Relaxed structures: Ti6TaSiC4

One point defect at a time was put into Ti6TaSiC4: C vacancy (site 1 of 2); Ta vacancy. The perfect cell has 48 atoms. Its lattice was held, and the atoms relaxed.

A neutral C vacancy (site 1 of 2) in Ti6TaSiC4 (P-6m2), 48-atom cell, relaxed in r2SCAN:
{"group": "P3m1", "cell": {"a": 6.088, "c": 18.661}, "sites": [["C", "1a", 0, 0, 0.8309], ["C", "1c", "2/3", "1/3", 0.307], ["C", "1c", "2/3", "1/3", 0.6928], ["C", "3d", 0.0002, 0.5001, 0.8307], ["C", "3d", 0.1657, 0.3314, 0.3064], ["C", "3d", 0.1666, 0.3332, 0.6928], ["C", "3d", 0.5004, 0.0007, 0.1694], ["Si", "1b", "1/3", "2/3", 0.9986], ["Si", "3d", 0.3344, 0.1672, 0], ["Ta", "1b", "1/3", "2/3", 0.5001], ["Ta", "3d", 0.3367, 0.1684, 0.5001], ["Ti", "1a", 0, 0, 0.3669], ["Ti", "1a", 0, 0, 0.6323], ["Ti", "1b", "1/3", "2/3", 0.2378], ["Ti", "1b", "1/3", "2/3", 0.7618], ["Ti", "1c", "2/3", "1/3", 0.1102], ["Ti", "1c", "2/3", "1/3", 0.89], ["Ti", "3d", 0.0028, 0.5014, 0.3685], ["Ti", "3d", 0.1666, 0.3331, 0.8906], ["Ti", "3d", 0.1706, 0.3412, 0.1075], ["Ti", "3d", 0.3331, 0.1665, 0.7617], ["Ti", "3d", 0.3439, 0.1719, 0.2403], ["Ti", "3d", 0.5, 0, 0.6325]]}

A neutral C vacancy (site 1 of 2) in Ti6TaSiC4 (P-6m2), 48-atom cell, relaxed in PBEsol:
{"group": "P3m1", "cell": {"a": 6.04, "c": 18.519}, "sites": [["C", "1a", 0, 0, 0.8302], ["C", "1c", "2/3", "1/3", 0.3076], ["C", "1c", "2/3", "1/3", 0.6924], ["C", "3d", 0.0001, 0.5, 0.8301], ["C", "3d", 0.1657, 0.3315, 0.3069], ["C", "3d", 0.1666, 0.3333, 0.6924], ["C", "3d", 0.5003, 0.0007, 0.1699], ["Si", "1b", "1/3", "2/3", 0.9988], ["Si", "3d", 0.3334, 0.1667, 0], ["Ta", "1b", "1/3", "2/3", 0.5001], ["Ta", "3d", 0.3355, 0.1677, 0.5002], ["Ti", "1a", 0, 0, 0.3674], ["Ti", "1a", 0, 0, 0.6319], ["Ti", "1b", "1/3", "2/3", 0.2382], ["Ti", "1b", "1/3", "2/3", 0.7615], ["Ti", "1c", "2/3", "1/3", 0.1102], ["Ti", "1c", "2/3", "1/3", 0.8898], ["Ti", "3d", 0.0026, 0.5013, 0.3688], ["Ti", "3d", 0.1666, 0.3332, 0.8902], ["Ti", "3d", 0.1702, 0.3404, 0.1081], ["Ti", "3d", 0.3331, 0.1665, 0.7614], ["Ti", "3d", 0.3433, 0.1717, 0.2405], ["Ti", "3d", 0.5001, 0.0001, 0.6321]]}

A neutral Ta vacancy in Ti6TaSiC4 (P-6m2), 48-atom cell, relaxed in r2SCAN:
{"group": "P-6m2", "cell": {"a": 6.088, "c": 18.661}, "sites": [["C", "2g", 0, 0, 0.3096], ["C", "2h", "1/3", "2/3", 0.171], ["C", "6n", 0.3332, 0.1666, 0.1709], ["C", "6n", 0.5013, 0.0026, 0.3102], ["Si", "1e", "2/3", "1/3", 0], ["Si", "3j", 0.1662, 0.3323, 0], ["Ta", "3k", 0.1766, 0.3532, 0.5], ["Ti", "2g", 0, 0, 0.111], ["Ti", "2h", "1/3", "2/3", 0.3696], ["Ti", "2i", "2/3", "1/3", 0.2409], ["Ti", "6n", 0.1668, 0.3337, 0.2399], ["Ti", "6n", 0.3274, 0.1637, 0.3702], ["Ti", "6n", 0.5001, 0.0001, 0.111]]}

A neutral Ta vacancy in Ti6TaSiC4 (P-6m2), 48-atom cell, relaxed in PBEsol:
{"group": "P-6m2", "cell": {"a": 6.04, "c": 18.519}, "sites": [["C", "2h", "1/3", "2/3", 0.3105], ["C", "2i", "2/3", "1/3", 0.1718], ["C", "6n", 0.1667, 0.3334, 0.1718], ["C", "6n", 0.3311, 0.1656, 0.3109], ["Si", "1a", 0, 0, 0], ["Si", "3j", 0.0006, 0.5003, 0], ["Ta", "3k", 0.5095, 0.019, 0.5], ["Ti", "2g", 0, 0, 0.2413], ["Ti", "2h", "1/3", "2/3", 0.1115], ["Ti", "2i", "2/3", "1/3", 0.3701], ["Ti", "6n", 0.169, 0.3381, 0.3711], ["Ti", "6n", 0.3332, 0.1666, 0.1115], ["Ti", "6n", 0.5, 0.0001, 0.2406]]}
